Computed properties of CoCu2Ni (Cm)

This crystal was built from CoPt2Ni (Cm; itself made from Co by substitution) by replacing Pt by Cu.

Method
PBEsol: plane-wave DFT (GPAW), gave the structure
SevenNet-l3i5: machine-learned potential, relaxed for itself

Computing times, on virtual CPUs of a shared server
Method | k-points | One run
PBEsol (GPAW) | 14×14×8 | 7.8 min on 8 CPUs
SevenNet-l3i5 | n/a | under 1 s on 1 CPU
One run is the wall time to compute the 4-atom cell from scratch, at fixed geometry with those k-points, plus any analysis of its bands, orbitals and charges, which differs between methods.

The density of states is a broadened average over interpolated bands, and can be 20% or more from the value at the Fermi level itself. The Fermi velocity is from interpolated bands, which at times puts it 10 to 20% too low. The spins were started parallel, and another order may lie lower.

Structure
The crystal is monoclinic, Cm (No. 8), with a = 8.210 Å, b = 2.471 Å, c = 4.364 Å, β = 99.3°. Its sites are Co 2a (0.003, 0, 0.016); Ni 2a (0.748, 0, 0.234); Cu 2a (0.499, 0, 0.506), 2a (0.251, 0, 0.744).

Properties
Property | Method and value
Formation energy (eV/atom) | PBEsol gives 0.095, SevenNet-l3i5 gives 0.053
Spin moment per atom (μB) | PBEsol gives 0.52
Volume per atom (Å³) | PBEsol gives 10.92, SevenNet-l3i5 gives 11.26
Bulk modulus (GPa) | SevenNet-l3i5 gives 199
Density of states at E_F (states/eV per atom) | PBEsol gives 0.92
Mean Fermi velocity (10⁵ m/s) | PBEsol gives 2.6

It has no band gap in PBEsol, and the states at the Fermi level are mainly Co d and Ni d.

Stability
At 0 K, SevenNet-l3i5 finds no imaginary vibration in a supercell of 32 atoms. In PBEsol it is unstable against its elements.